Relaxed structures: YInGa2N4

Hydrostatic pressure was applied to YInGa2N4. The atoms and the lattice relaxed at each pressure.

YInGa2N4 (Pmmm), at 5 GPa, relaxed in PBEsol (VASP):
{"group": "Pmmm", "cell": {"a": 3.2, "b": 4.551, "c": 6.298}, "sites": [["Ga", "2t", 0.5, 0.5, 0.252], ["In", "1c", 0, 0, 0.5], ["N", "1e", 0, 0.5, 0], ["N", "1g", 0, 0.5, 0.5], ["N", "2s", 0.5, 0, 0.2571], ["Y", "1a", 0, 0, 0]]}

YInGa2N4 (Pmmm), at 10 GPa, relaxed in PBEsol (VASP):
{"group": "Pmmm", "cell": {"a": 3.177, "b": 4.513, "c": 6.249}, "sites": [["Ga", "2t", 0.5, 0.5, 0.2518], ["In", "1c", 0, 0, 0.5], ["N", "1e", 0, 0.5, 0], ["N", "1g", 0, 0.5, 0.5], ["N", "2s", 0.5, 0, 0.2571], ["Y", "1a", 0, 0, 0]]}

YInGa2N4 (Pmmm), at 15 GPa, relaxed in PBEsol (VASP):
{"group": "Pmmm", "cell": {"a": 3.157, "b": 4.478, "c": 6.205}, "sites": [["Ga", "2t", 0.5, 0.5, 0.2516], ["In", "1c", 0, 0, 0.5], ["N", "1e", 0, 0.5, 0], ["N", "1g", 0, 0.5, 0.5], ["N", "2s", 0.5, 0, 0.2571], ["Y", "1a", 0, 0, 0]]}
